Relaxed structures: AuSn

The outermost plane of Au on both faces of a (110) film of AuSn was replaced by Ni, Pd or Ag. The film has 12 atoms in its cell. They relaxed, at the in-plane lattice that an earlier step gave it.

A (110) film of AuSn, about 15 Å thick, relaxed in PBEsol (VASP):
12
Lattice="3.4078 0 0 0 4.9873 0 0 0 25.1754" pbc="T T F"
Sn 1.704 0 6.394
Au 0 2.494 6.544
Au 0 0 8.786
Sn 1.704 2.494 8.943
Au 0 2.494 11.343
Sn 1.704 0 11.374
Au 0 0 13.833
Sn 1.704 2.494 13.801
Sn 1.704 0 16.232
Au 0 2.494 16.389
Au 0 0 18.631
Sn 1.704 2.494 18.781

A (110) film of AuSn, about 15 Å thick, with Ni for the outermost Au, relaxed in PBEsol (VASP):
12
Lattice="3.4078 0 0 0 4.9873 0 0 0 25.4071" pbc="T T F"
Sn 1.704 0 6.566
Ni 0 2.494 7.356
Au 0 0 8.811
Sn 1.704 2.494 9.209
Sn 1.704 0 11.375
Au 0 2.494 11.66
Au 0 0 13.747
Sn 1.704 2.494 14.033
Sn 1.704 0 16.198
Au 0 2.494 16.596
Ni 0 0 18.051
Sn 1.704 2.494 18.841

A (110) film of AuSn, about 15 Å thick, with Pd for the outermost Au, relaxed in PBEsol (VASP):
12
Lattice="3.4078 0 0 0 4.9873 0 0 0 25.4071" pbc="T T F"
Sn 1.704 0 6.549
Pd 0 2.494 7.112
Au 0 0 8.858
Sn 1.704 2.494 9.179
Sn 1.704 0 11.415
Au 0 2.494 11.605
Au 0 0 13.802
Sn 1.704 2.494 13.992
Sn 1.704 0 16.228
Au 0 2.494 16.549
Pd 0 0 18.295
Sn 1.704 2.494 18.858

A (110) film of AuSn, about 15 Å thick, with Ag for the outermost Au, relaxed in PBEsol (VASP):
12
Lattice="3.4078 0 0 0 4.9873 0 0 0 25.4071" pbc="T T F"
Sn 1.704 0 6.452
Ag 0 2.494 6.7
Au 0 0 8.765
Sn 1.704 2.494 9.156
Sn 1.704 0 11.399
Au 0 2.494 11.57
Au 0 0 13.837
Sn 1.704 2.494 14.009
Sn 1.704 0 16.251
Au 0 2.494 16.642
Ag 0 0 18.707
Sn 1.704 2.494 18.955
